Relaxed structures: GaB3As2Sb2

Hydrostatic pressure was applied to GaB3As2Sb2. The atoms and the lattice relaxed at each pressure.

GaB3As2Sb2 (P3m1), relaxed in PBEsol (GPAW):
{"group": "P3m1", "cell": {"a": 3.668, "c": 12.288}, "sites": [["As", "1c", "2/3", "1/3", 0.4426], ["As", "1c", "2/3", "1/3", 0.912], ["B", "1b", "1/3", "2/3", 0.4953], ["B", "1c", "2/3", "1/3", 0.2724], ["B", "1c", "2/3", "1/3", 0.743], ["Ga", "1b", "1/3", "2/3", 0.9965], ["Sb", "1b", "1/3", "2/3", 0.2097], ["Sb", "1b", "1/3", "2/3", 0.6807]]}

GaB3As2Sb2 (P3m1), at 4 GPa, relaxed in PBEsol (GPAW):
{"group": "P3m1", "cell": {"a": 3.619, "c": 12.154}, "sites": [["As", "1c", "2/3", "1/3", 0.4428], ["As", "1c", "2/3", "1/3", 0.9116], ["B", "1b", "1/3", "2/3", 0.4948], ["B", "1c", "2/3", "1/3", 0.2725], ["B", "1c", "2/3", "1/3", 0.7428], ["Ga", "1b", "1/3", "2/3", 0.9976], ["Sb", "1b", "1/3", "2/3", 0.2097], ["Sb", "1b", "1/3", "2/3", 0.6802]]}

GaB3As2Sb2 (P3m1), at 8 GPa, relaxed in PBEsol (GPAW):
{"group": "P3m1", "cell": {"a": 3.577, "c": 12.04}, "sites": [["As", "1c", "2/3", "1/3", 0.4431], ["As", "1c", "2/3", "1/3", 0.9112], ["B", "1b", "1/3", "2/3", 0.4944], ["B", "1c", "2/3", "1/3", 0.2728], ["B", "1c", "2/3", "1/3", 0.7426], ["Ga", "1b", "1/3", "2/3", 0.9986], ["Sb", "1b", "1/3", "2/3", 0.2098], ["Sb", "1b", "1/3", "2/3", 0.6797]]}

GaB3As2Sb2 (P3m1), at 12 GPa, relaxed in PBEsol (GPAW):
{"group": "P3m1", "cell": {"a": 3.54, "c": 11.941}, "sites": [["As", "1c", "2/3", "1/3", 0.4433], ["As", "1c", "2/3", "1/3", 0.9108], ["B", "1b", "1/3", "2/3", 0.494], ["B", "1c", "2/3", "1/3", 0.273], ["B", "1c", "2/3", "1/3", 0.7424], ["Ga", "1b", "1/3", "2/3", 0.9994], ["Sb", "1b", "1/3", "2/3", 0.2099], ["Sb", "1b", "1/3", "2/3", 0.6792]]}
